Relaxed structures: Na5BrI4

In Na5BrI4, one I atom in 12 (site 2 of 2) was replaced by S, Se or Te. All runs used one cell of 30 atoms, in which the atoms and the lattice relaxed.

S substituting for I (site 2 of 2) in Na5BrI4 (I4/mmm), 1 in 12, spin-polarized, relaxed in HSE06:
30
Lattice="4.529 4.529 0 9.0119 -4.4829 0 -2.2645 -2.2645 -15.8516" pbc="T T T"
Na 4.509 -4.509 -12.864
Na 0 0 -12.9
Na 4.503 0.026 -12.864
I 2.25 -2.25 -12.742
I 6.762 -2.233 -12.742
I 2.265 2.265 -12.705
Na 2.26 -2.26 -9.5
Na 6.751 -2.222 -9.5
I 0 0 -9.474
I 4.506 0.023 -9.542
I 9.035 0.023 -9.542
Na 2.265 2.265 -9.231
I 6.79 -2.261 -6.282
I 2.222 -2.222 -6.282
Na 9.205 -0.147 -6.334
Na 0 0 -6.335
Na 4.336 0.193 -6.334
S 2.265 2.265 -6.279
Na 2.265 2.265 -3.285
I 0 0 -3.178
I 4.511 0.018 -3.122
I 9.03 0.028 -3.122
Na 6.754 -2.225 -2.984
Na 6.787 2.271 -2.984
Br 2.265 2.265 -0.052
Br 6.773 -2.244 -0.01
Na 0 0 -0.002
Na 9.065 -0.007 -0.01
Na 4.476 0.053 -0.01
Br 6.768 2.291 -0.01

S substituting for I (site 2 of 2) in Na5BrI4 (I4/mmm), 1 in 12, spin-polarized, relaxed in PBEsol:
30
Lattice="4.4558 4.4558 0 8.8892 -4.4334 0 -2.2279 -2.2279 -15.6567" pbc="T T T"
Na 2.228 2.228 -15.644
Na 4.449 -4.449 -12.696
Na 0 0 -12.748
Na 4.44 0.016 -12.696
I 2.22 -2.22 -12.569
I 6.669 -2.214 -12.569
I 2.228 2.228 -12.509
Na 2.233 -2.233 -9.38
Na 6.657 -2.201 -9.38
I 0 0 -9.379
I 4.443 0.013 -9.439
I 8.902 0.009 -9.439
Na 2.228 2.228 -9.08
Na 9.1 -0.189 -6.265
Na 0 0 -6.261
Na 4.245 0.211 -6.265
I 2.217 -2.217 -6.201
I 6.672 -2.216 -6.201
S 2.228 2.228 -6.209
Na 2.228 2.228 -3.3
I 0 0 -3.138
I 4.449 0.007 -3.093
I 8.896 0.016 -3.093
Na 6.662 -2.206 -2.948
Na 6.683 2.228 -2.948
Br 2.228 2.228 -0.066
Br 6.676 -2.22 -0.001
Na 4.418 0.038 -0.008
Na 8.927 -0.016 -0.008
Br 6.669 2.243 -0.001

S substituting for I (site 2 of 2) in Na5BrI4 (I4/mmm), 1 in 12, spin-polarized, relaxed in r2SCAN:
30
Lattice="4.4991 4.4991 0 8.9651 -4.466 0 -2.2495 -2.2495 -15.7817" pbc="T T T"
Na 4.486 -4.486 -12.803
Na 0 0 -12.841
Na 4.479 0.02 -12.803
I 2.239 -2.239 -12.684
I 6.726 -2.227 -12.684
I 2.25 2.25 -12.641
Na 2.25 -2.25 -9.463
Na 6.715 -2.216 -9.463
I 4.481 0.018 -9.504
I 8.983 0.015 -9.504
I 0 0 -9.441
Na 2.25 2.25 -9.191
I 2.221 -2.221 -6.255
I 6.745 -2.245 -6.255
Na 9.153 -0.155 -6.306
Na 0 0 -6.307
Na 4.311 0.188 -6.306
S 2.25 2.25 -6.252
Na 2.25 2.25 -3.27
I 0 0 -3.159
I 4.486 0.013 -3.108
I 8.978 0.02 -3.108
Na 6.718 -2.219 -2.973
Na 6.746 2.252 -2.973
Br 2.25 2.25 -0.057
Br 6.734 -2.235 -0.006
Na 0 0 0.001
Na 4.458 0.041 -0.009
Na 9.006 -0.008 -0.009
Br 6.73 2.268 -0.006

Se substituting for I (site 2 of 2) in Na5BrI4 (I4/mmm), 1 in 12, spin-polarized, relaxed in HSE06:
30
Lattice="4.5399 4.5399 0 9.0303 -4.4904 0 -2.27 -2.27 -15.8822" pbc="T T T"
Na 4.514 -4.514 -12.888
Na 0 0 -12.922
Na 4.517 0.023 -12.888
I 2.251 -2.251 -12.772
I 6.779 -2.239 -12.772
I 2.27 2.27 -12.738
I 4.523 0.017 -9.576
I 9.047 0.033 -9.576
Na 2.261 -2.261 -9.526
Na 6.769 -2.229 -9.526
I 0 0 -9.507
Na 2.27 2.27 -9.338
Na 0 0 -6.352
I 6.8 -2.26 -6.297
I 2.231 -2.231 -6.297
Na 9.159 -0.079 -6.35
Na 4.411 0.129 -6.35
Se 2.27 2.27 -6.284
I 0 0 -3.175
Na 2.27 2.27 -3.181
I 4.528 0.011 -3.115
I 9.042 0.038 -3.115
Na 6.772 -2.232 -2.986
Na 6.799 2.281 -2.986
Br 6.79 -2.251 -0.003
Na 0 0 -0.003
Na 4.498 0.042 -0.007
Na 9.072 0.008 -0.007
Br 2.27 2.27 -0.047
Br 6.78 2.3 -0.003

Se substituting for I (site 2 of 2) in Na5BrI4 (I4/mmm), 1 in 12, spin-polarized, relaxed in PBEsol:
30
Lattice="4.4682 4.4682 0 8.91 -4.4418 0 -2.2341 -2.2341 -15.6831" pbc="T T T"
Br 4.462 -4.462 -15.68
Br 4.448 0.02 -15.68
Na 2.234 2.234 -15.676
Na 0 0 -12.762
Na 4.456 -4.456 -12.719
Na 4.454 0.014 -12.719
I 2.223 -2.223 -12.597
I 6.687 -2.219 -12.597
I 2.234 2.234 -12.545
I 4.461 0.008 -9.466
I 8.918 0.019 -9.466
Na 2.234 -2.234 -9.403
Na 6.676 -2.208 -9.403
I 0 0 -9.407
Na 2.234 2.234 -9.19
Na 9.049 -0.113 -6.278
Na 0 0 -6.285
Na 4.329 0.139 -6.278
I 2.218 -2.218 -6.215
I 6.692 -2.224 -6.215
Se 2.234 2.234 -6.201
Na 2.234 2.234 -3.173
I 0 0 -3.144
I 4.467 0.001 -3.087
I 8.911 0.025 -3.087
Na 6.68 -2.212 -2.951
Na 6.698 2.239 -2.951
Br 2.234 2.234 -0.058
Na 4.44 0.028 -0.006
Na 8.938 -0.001 -0.006

Se substituting for I (site 2 of 2) in Na5BrI4 (I4/mmm), 1 in 12, spin-polarized, relaxed in r2SCAN:
30
Lattice="4.5094 4.5094 0 8.9848 -4.4754 0 -2.2547 -2.2547 -15.8138" pbc="T T T"
Na 0 0 -12.863
Na 4.492 -4.492 -12.83
Na 4.492 0.017 -12.83
I 2.241 -2.241 -12.715
I 6.744 -2.234 -12.715
I 2.255 2.255 -12.679
Na 2.252 -2.252 -9.488
Na 6.733 -2.224 -9.488
I 0 0 -9.475
I 4.498 0.011 -9.537
I 8.996 0.023 -9.537
Na 2.255 2.255 -9.297
I 2.227 -2.227 -6.27
I 6.758 -2.248 -6.27
Na 9.11 -0.091 -6.321
Na 0 0 -6.325
Na 4.384 0.125 -6.321
Se 2.255 2.255 -6.257
I 0 0 -3.159
Na 2.255 2.255 -3.17
I 4.503 0.007 -3.102
I 8.991 0.028 -3.102
Na 6.736 -2.227 -2.974
Na 6.758 2.261 -2.974
Br 6.752 -2.242 -0.001
Na 0 0 -0.001
Na 4.478 0.031 -0.006
Na 9.016 0.003 -0.006
Br 2.255 2.255 -0.048
Br 6.743 2.276 -0.001

Te substituting for I (site 2 of 2) in Na5BrI4 (I4/mmm), 1 in 12, spin-polarized, relaxed in HSE06:
30
Lattice="4.5258 4.5258 0 9.0554 -4.5296 0 -2.2629 -2.2629 -16.1075" pbc="T T T"
Na 2.293 -2.293 -16.091
Na 6.762 -2.237 -16.091
Br 0 0 -16.038
Na 4.519 -4.519 -13.092
Na 0 0 -13.05
Na 4.536 -0.011 -13.092
I 2.263 2.263 -13.029
I 2.263 -2.263 -12.949
I 6.792 -2.266 -12.949
Na 2.263 2.263 -9.892
I 0 0 -9.729
I 4.505 0.021 -9.743
I 9.076 -0.024 -9.743
Na 2.274 -2.274 -9.617
Na 6.781 -2.255 -9.617
I 2.306 -2.306 -6.383
I 6.75 -2.224 -6.383
Na 0 0 -6.448
Na 4.498 0.028 -6.444
Na 9.083 -0.031 -6.444
Te 2.263 2.263 -6.411
Na 6.78 -2.254 -3.069
I 0 0 -3.145
I 4.5 0.026 -3.122
I 9.082 -0.03 -3.122
Na 6.801 2.25 -3.069
Na 2.263 2.263 -2.811
Br 6.783 -2.258 -0.007
Na 0 0 -0.024
Br 6.798 2.254 -0.007

Te substituting for I (site 2 of 2) in Na5BrI4 (I4/mmm), 1 in 12, spin-polarized, relaxed in PBEsol:
30
Lattice="4.474 4.474 0 8.947 -4.473 0 -2.237 -2.237 -15.7761" pbc="T T T"
Br 0 0 -15.772
Na 4.473 -4.473 -12.804
Na 0 0 -12.803
Na 4.474 0 -12.804
I 2.237 -2.237 -12.674
I 6.71 -2.236 -12.674
I 2.237 2.237 -12.673
Na 2.235 -2.235 -9.457
Na 6.712 -2.238 -9.457
I 0 0 -9.527
I 4.475 -0.001 -9.528
I 8.946 0.002 -9.528
Na 2.237 2.237 -9.461
I 2.242 -2.242 -6.252
I 6.705 -2.231 -6.252
Na 0 0 -6.324
Na 4.469 0.005 -6.323
Na 8.952 -0.004 -6.323
Te 2.237 2.237 -6.24
I 0 0 -3.105
I 4.475 -0.001 -3.101
I 8.946 0.002 -3.101
Na 6.712 -2.238 -2.973
Na 2.237 2.237 -2.964
Na 6.709 2.239 -2.973
Br 6.711 -2.237 0.001
Na 0 0 0
Na 4.475 -0.001 0.001
Na 8.946 0.002 0.001
Br 6.71 2.238 0.001

Te substituting for I (site 2 of 2) in Na5BrI4 (I4/mmm), 1 in 12, spin-polarized, relaxed in r2SCAN:
30
Lattice="4.5083 4.5083 0 9.0188 -4.5105 0 -2.2542 -2.2542 -15.9917" pbc="T T T"
Na 2.276 -2.276 -15.978
Na 6.743 -2.235 -15.978
Br 0 0 -15.933
Na 4.503 -4.503 -12.993
Na 0 0 -12.956
Na 4.516 -0.008 -12.993
I 2.254 -2.254 -12.852
I 6.765 -2.256 -12.852
I 2.254 2.254 -12.921
Na 2.254 2.254 -9.786
I 0 0 -9.653
I 4.49 0.018 -9.67
I 9.037 -0.02 -9.67
Na 2.264 -2.264 -9.552
Na 6.754 -2.246 -9.552
Na 0 0 -6.397
Na 4.484 0.024 -6.395
Na 9.043 -0.026 -6.395
Te 2.254 2.254 -6.363
I 2.294 -2.294 -6.336
I 6.725 -2.217 -6.336
I 0 0 -3.132
I 4.485 0.023 -3.109
I 9.042 -0.026 -3.109
Na 6.753 -2.245 -3.047
Na 6.774 2.243 -3.047
Na 2.254 2.254 -2.83
Br 6.759 -2.251 -0.009
Na 0 0 -0.022
Br 6.768 2.249 -0.009
